Relaxed structures: LaTl3

Films of LaTl3 with (111) faces were cut to different thicknesses. Each has the bulk's composition, and bare surfaces. The in-plane lattice was held at the bulk's, and all atoms relaxed.

The (111) surface of LaTl3 (Pm-3m), 5.5 Å film, relaxed in PBEsol (VASP):
8
Lattice="6.7773 0 0 -3.3886 5.8693 0 0 0 15.7656" pbc="T T F"
Tl 0 1.782 6.446
Tl -1.846 4.978 6.446
Tl 1.846 4.978 6.446
La 3.389 1.956 6.921
La 0 3.913 8.844
Tl 1.543 0.891 9.32
Tl 5.234 0.891 9.32
Tl 3.389 4.088 9.32

The (111) surface of LaTl3 (Pm-3m), 8.3 Å film, relaxed in PBEsol (VASP):
12
Lattice="6.7773 0 0 -3.3886 5.8693 0 0 0 18.5313" pbc="T T F"
Tl 0 1.875 6.441
Tl -1.765 4.932 6.441
Tl 1.765 4.932 6.441
La 3.389 1.956 6.574
Tl 1.694 0.978 9.266
Tl 5.083 0.978 9.266
La 0 3.913 9.266
Tl 3.389 3.913 9.266
La 0 0 11.957
Tl 3.389 0.081 12.09
Tl 1.765 2.894 12.09
Tl 5.013 2.894 12.09

The (111) surface of LaTl3 (Pm-3m), 11.1 Å film, relaxed in PBEsol (VASP):
16
Lattice="6.7773 0 0 -3.3886 5.8693 0 0 0 21.2969" pbc="T T F"
Tl 0 1.896 6.46
La 3.389 1.956 6.513
Tl -1.747 4.921 6.46
Tl 1.747 4.921 6.46
Tl 1.698 0.98 9.218
Tl 5.079 0.98 9.218
Tl 3.389 3.908 9.218
La 0 3.913 9.346
La 0 0 11.95
Tl 3.389 0.004 12.078
Tl 1.698 2.932 12.078
Tl 5.079 2.932 12.078
Tl 0 2.017 14.837
La 3.389 1.956 14.784
Tl -1.642 4.861 14.837
Tl 1.642 4.861 14.837
